Relaxed structures: YTl2GaI6

One point defect at a time was put into YTl2GaI6: Ga-on-Tl antisite (site 1 of 2); Y-on-Tl antisite (site 1 of 2); H interstitial. The perfect cell has 30 atoms. Its lattice was held, and the atoms relaxed.

YTl2GaI6 (R3), relaxed in r2SCAN (VASP):
{"group": "R3", "cell": {"a": 8.477, "c": 21.367}, "sites": [["Ga", "3a", 0, 0, 0.799], ["I", "9b", 0.0253, 0.6212, 0.0568], ["I", "9b", 0.0719, 0.344, 0.8924], ["Tl", "3a", 0, 0, 0.0013], ["Tl", "3a", 0, 0, 0.5111], ["Y", "3a", 0, 0, 0.3044]]}

YTl2GaI6 (R3), relaxed in PBEsol (VASP):
{"group": "R3", "cell": {"a": 8.298, "c": 20.996}, "sites": [["Ga", "3a", 0, 0, 0.8002], ["I", "9b", 0.0249, 0.6257, 0.0579], ["I", "9b", 0.0684, 0.3415, 0.892], ["Tl", "3a", 0, 0, 0.5092], ["Tl", "3a", 0, 0, 0.9996], ["Y", "3a", 0, 0, 0.3047]]}

A neutral Ga-on-Tl antisite (site 1 of 2) in YTl2GaI6 (R3), 30-atom cell, relaxed in r2SCAN (VASP):
30
Lattice="-4.2383 7.3409 0 4.2383 7.3409 0 0 0 -21.3672" pbc="T T T"
I 1.336 2.815 -20.113
I -2.469 4.776 -20.113
I 1.133 7.091 -20.113
Ga 0 9.788 -18.654
Tl 0 4.894 -17.528
I -1.747 7.821 -16.56
I 2.577 9.259 -16.56
I -0.83 12.284 -16.56
Y 0 0 -14.913
Tl 0 9.788 -14.21
I 0.891 2.272 -13.064
I -2.717 5.433 -13.064
I 1.825 6.977 -13.064
Ga 0 4.894 -11.441
Tl 0 0 -10.485
I -0.855 7.424 -9.413
I 2.475 10.229 -9.413
I -1.62 11.711 -9.413
Y 0 9.788 -7.732
Tl 0 4.894 -7.104
I 1.499 7.857 -5.891
I -2.422 9.455 -5.891
I 0.923 12.052 -5.891
Ga 0 0 -4.29
Tl 0 9.788 -3.307
I -0.869 2.505 -2.215
I 2.503 5.336 -2.215
I -1.634 6.841 -2.215
Y 0 4.894 -0.527
Ga 0 0 -0.219

A neutral Ga-on-Tl antisite (site 1 of 2) in YTl2GaI6 (R3), 30-atom cell, relaxed in PBEsol (VASP):
30
Lattice="-4.1492 7.1866 0 4.1492 7.1866 0 0 0 -20.9957" pbc="T T T"
I 1.261 2.703 -19.728
I -2.439 4.743 -19.728
I 1.178 6.928 -19.728
Ga 0 9.582 -18.323
Tl 0 4.791 -17.259
I -1.686 7.662 -16.304
I 2.506 9.082 -16.304
I -0.82 12.002 -16.304
Y 0 0 -14.668
Tl 0 9.582 -14.011
I 0.9 2.232 -12.84
I -2.666 5.291 -12.84
I 1.766 6.85 -12.84
Ga 0 4.791 -11.204
Tl 0 0 -10.366
I -0.857 7.249 -9.259
I 2.449 10.006 -9.259
I -1.592 11.491 -9.259
Y 0 9.582 -7.588
Tl 0 4.791 -7.012
I 1.455 7.66 -5.768
I -2.393 9.283 -5.768
I 0.937 11.804 -5.768
Ga 0 0 -4.156
Tl 0 9.582 -3.294
I -0.874 2.427 -2.159
I 2.485 5.216 -2.159
I -1.611 6.73 -2.159
Y 0 4.791 -0.503
Ga 0 0 -0.191

A neutral Y-on-Tl antisite (site 1 of 2) in YTl2GaI6 (R3), 30-atom cell, spin-polarized, relaxed in r2SCAN (VASP):
30
Lattice="-4.2383 7.3409 0 4.2383 7.3409 0 0 0 -21.3672" pbc="T T T"
I 1.24 2.294 -20.244
I -2.871 5.12 -20.244
I 1.631 7.268 -20.244
Ga 0 9.788 -18.409
Tl 0 4.894 -17.871
I -1.703 7.792 -16.562
I 2.58 9.311 -16.562
I -0.877 12.261 -16.562
Y 0 0 -14.918
Tl 0 9.788 -14.131
I 0.891 2.261 -13.086
I -2.725 5.439 -13.086
I 1.835 6.982 -13.086
Ga 0 4.894 -11.408
Tl 0 0 -10.463
I -0.847 7.43 -9.438
I 2.466 10.233 -9.438
I -1.618 11.7 -9.438
Y 0 9.788 -7.712
Tl 0 4.894 -7.119
I 1.498 7.845 -5.898
I -2.432 9.462 -5.898
I 0.934 12.057 -5.898
Ga 0 0 -3.951
Tl 0 9.788 -3.493
I -0.993 2.634 -2.074
I 2.453 5.164 -2.074
I -1.46 6.884 -2.074
Y 0 0 -0.707
Y 0 4.894 -0.088

A neutral Y-on-Tl antisite (site 1 of 2) in YTl2GaI6 (R3), 30-atom cell, spin-polarized, relaxed in PBEsol (VASP):
30
Lattice="-4.1492 7.1866 0 4.1492 7.1866 0 0 0 -20.9957" pbc="T T T"
I 1.236 2.254 -19.864
I -2.815 4.989 -19.864
I 1.579 7.13 -19.864
Ga 0 9.582 -18.172
Tl 0 4.791 -17.556
I -1.642 7.589 -16.307
I 2.547 9.156 -16.307
I -0.905 12.001 -16.307
Y 0 0 -14.673
Tl 0 9.582 -13.993
I 0.912 2.222 -12.853
I -2.681 5.285 -12.853
I 1.769 6.866 -12.853
Ga 0 4.791 -11.181
Tl 0 0 -10.354
I -0.849 7.25 -9.24
I 2.445 10.013 -9.24
I -1.596 11.484 -9.24
Y 0 9.582 -7.54
Tl 0 4.791 -6.991
I 1.468 7.655 -5.728
I -2.403 9.274 -5.728
I 0.935 11.817 -5.728
Ga 0 0 -3.94
Tl 0 9.582 -3.382
I -0.946 2.571 -2.072
I 2.396 5.082 -2.072
I -1.45 6.72 -2.072
Y 0 0 -0.657
Y 0 4.791 -0.117

A neutral H interstitial in YTl2GaI6 (R3), 30-atom cell, spin-polarized, relaxed in r2SCAN (VASP):
31
Lattice="-4.2383 7.3409 0 4.2383 7.3409 0 0 0 -21.3672" pbc="T T T"
Tl 0 0 -21.314
I 1.521 2.955 -20.155
I -2.44 4.546 -20.155
I 0.919 7.181 -20.155
Ga 0 9.788 -18.517
Tl 0 4.894 -17.469
I -1.749 7.789 -16.423
I 2.606 9.273 -16.423
I -0.857 12.302 -16.423
H 0 4.894 -15.034
Y 0 0 -14.763
Tl 0 9.788 -14.096
Ga 0 4.894 -13.433
I 0.911 2.225 -12.856
I -2.766 5.439 -12.856
I 1.855 7.017 -12.856
I -0.912 7.445 -9.499
I 2.485 10.169 -9.499
I -1.573 11.749 -9.499
Tl 0 0 -8.421
Y 0 9.788 -7.883
Tl 0 4.894 -7.358
I 1.535 7.864 -5.979
I -2.434 9.42 -5.979
I 0.899 12.08 -5.979
Ga 0 0 -4.202
Tl 0 9.788 -3.383
I -0.871 2.532 -2.285
I 2.481 5.32 -2.285
I -1.61 6.829 -2.285
Y 0 4.894 -0.583

A neutral H interstitial in YTl2GaI6 (R3), 30-atom cell, spin-polarized, relaxed in PBEsol (VASP):
31
Lattice="-4.1492 7.1866 0 4.1492 7.1866 0 0 0 -20.9957" pbc="T T T"
Tl 0 0 -20.985
I 1.48 2.86 -19.79
I -2.413 4.475 -19.79
I 0.933 7.038 -19.79
Ga 0 9.582 -18.144
Tl 0 4.791 -17.232
I -1.683 7.621 -16.149
I 2.54 9.105 -16.149
I -0.857 12.02 -16.149
H 0 4.791 -14.901
Y 0 0 -14.501
Tl 0 9.582 -13.89
Ga 0 4.791 -13.281
I 0.919 2.185 -12.612
I -2.717 5.298 -12.612
I 1.798 6.89 -12.612
I -0.989 7.309 -9.338
I 2.463 9.862 -9.338
I -1.474 11.575 -9.338
Tl 0 0 -8.069
Y 0 9.582 -7.72
Tl 0 4.791 -7.318
I 1.435 7.634 -5.826
I -2.405 9.314 -5.826
I 0.97 11.799 -5.826
Ga 0 0 -4.124
Tl 0 9.582 -3.333
I -0.863 2.459 -2.26
I 2.451 5.21 -2.26
I -1.588 6.704 -2.26
Y 0 4.791 -0.566
